Relaxed structures: NbW2S4Te2

Sheets with different numbers of layers were taken from layered NbW2S4Te2, stacked as in the bulk. Each sheet stands free in vacuum, and its atoms and in-plane lattice relaxed.

NbW2S4Te2 (Cm), relaxed in rVV10:
{"group": "Cm", "cell": {"a": 16.265, "b": 3.406, "c": 7.572, "beta": 111.98}, "sites": [["Nb", "2a", 0.0016, 0, 0.0032], ["S", "2a", 0.0007, 0.5, 0.2439], ["S", "2a", 0.1076, 0.5, 0.9727], ["S", "2a", 0.3372, 0.5, 0.9084], ["S", "2a", 0.4432, 0.5, 0.6461], ["Te", "2a", 0.1598, 0, 0.6039], ["Te", "2a", 0.2867, 0, 0.2832], ["W", "2a", 0.1604, 0.5, 0.319], ["W", "2a", 0.3401, 0, 0.6763]]}

A sheet of NbW2S4Te2 (Cm), 1 layer, relaxed in r2SCAN+rVV10:
9
Lattice="8.8446 0.0009 0 -0.6388 3.2994 0 0 0 16.7286" pbc="T T F"
Te 3.795 0.735 6.528
S 0.604 1.829 6.805
S 6.32 2.935 6.842
Nb 0.034 0.007 8.358
W 5.782 1.12 8.358
W 2.407 2.178 8.358
S 0.604 1.829 9.911
S 6.32 2.935 9.875
Te 3.795 0.735 10.188

A sheet of NbW2S4Te2 (Cm), 1 layer, relaxed in rVV10:
9
Lattice="8.9549 -0.0005 0 -0.6473 3.3433 0 0 0 16.7286" pbc="T T F"
Te 3.843 0.744 6.493
S 0.608 1.852 6.785
S 6.401 2.974 6.818
Nb 0.033 0.006 8.358
W 5.86 1.135 8.358
W 2.433 2.205 8.358
S 0.608 1.852 9.932
S 6.401 2.974 9.898
Te 3.843 0.744 10.223

A sheet of NbW2S4Te2 (Cm), 2 layers, relaxed in r2SCAN+rVV10:
18
Lattice="8.8451 0.0013 0 -0.6387 3.2987 0 0 0 23.2193" pbc="T T F"
Te 3.796 0.736 6.528
S 0.603 1.829 6.799
S 6.316 2.935 6.844
Nb 0.029 0.007 8.356
W 5.78 1.12 8.366
W 2.407 2.178 8.356
S 0.604 1.829 9.904
S 6.322 2.936 9.879
Te 3.79 0.735 10.188
Te 0.019 0.003 13.024
S 5.681 1.099 13.29
S 2.541 2.202 13.337
Nb 4.464 2.575 14.84
W 2.004 0.387 14.851
W 7.478 1.447 14.851
S 5.671 1.097 16.4
S 2.548 2.204 16.368
Te 0.018 0.003 16.684

A sheet of NbW2S4Te2 (Cm), 2 layers, relaxed in rVV10:
18
Lattice="8.9558 -0.0004 0 -0.6473 3.3434 0 0 0 23.2193" pbc="T T F"
Te 3.85 0.745 6.487
S 0.611 1.852 6.771
S 6.401 2.973 6.814
Nb 0.032 0.005 8.349
W 2.438 2.206 8.35
W 5.862 1.134 8.36
S 0.611 1.852 9.916
S 6.408 2.974 9.897
Te 3.843 0.743 10.217
Te 0.015 0.004 12.996
S 5.744 1.113 13.276
S 2.57 2.233 13.321
Nb 4.513 2.609 14.846
W 2.03 0.394 14.858
W 7.564 1.465 14.858
S 5.733 1.111 16.427
S 2.578 2.234 16.398
Te 0.015 0.004 16.727
